Ti2TaNbO8 (C222)

This crystal was built from TiTaO4 (I-4m2; itself made from TiNbO4 by substitution) by replacing 50% of the Ta by Nb in an ordered pattern.

Method
VASP relaxed the cell in PBE, with PBE PAW potentials (O, Ti_sv, Nb_sv, Ta_pv), a 520 eV cutoff, Gaussian smearing of 0.1 eV. A copy was also relaxed with the machine-learned potential MACE-MPA-0.

Computing times, on virtual CPUs of a shared server
Method | k-points | One run
PBE (VASP) | 6×6×6 | 2.9 min on 6 CPUs
MACE-MPA-0 | n/a | under 1 s on 1 CPU
One run is the wall time to compute the 12-atom cell from scratch, at fixed geometry with those k-points, plus any analysis of its bands, orbitals and charges, which differs between methods.

A machine-learned potential finds that this structure, once disturbed, distorts and gains at least 10 meV per atom. The density of states is a broadened average over interpolated bands, and can be 20% or more from the value at the Fermi level itself. The orbitals' densities at the program's own Fermi level add up to more than the PBE density of states. Two such values in three are over 10% too low, and some by half. PBE often misses the gap of magnetic compounds like this one. Bulk Ti2TaNbO8 was computed with parallel spins. At its relaxed geometry under PBE, one antiparallel start ends about 30 meV per magnetic atom higher, and no other order was tried.

Properties
Method | Formation energy (eV/atom) | Spin moment per atom (μB) | Volume per atom (Å³) | Density of states within 0.4 eV of E_F (states/eV per atom)
PBE | −2.833 | 0.12 | 12.62 | 0.52
MACE-MPA-0 | −2.978 | n/a | 12.49 | n/a

It has no band gap in PBE, and the states at the Fermi level are mainly Ti d.

Stability
At 0 K, MACE-MPA-0 finds almost no stiffness against one strain.

Structure
The crystal is orthorhombic, C222 (No. 21), with a = 5.561 Å, b = 9.789 Å, c = 5.563 Å. Its sites are O 8l (0.251, 0.040, 0.749), 4h (0, 0.294, 1/2), 4g (0, 0.207, 0); Ti 4k (1/4, 3/4, 0.248); Nb 2a (0, 0, 0); Ta 2c (0, 1/2, 1/2).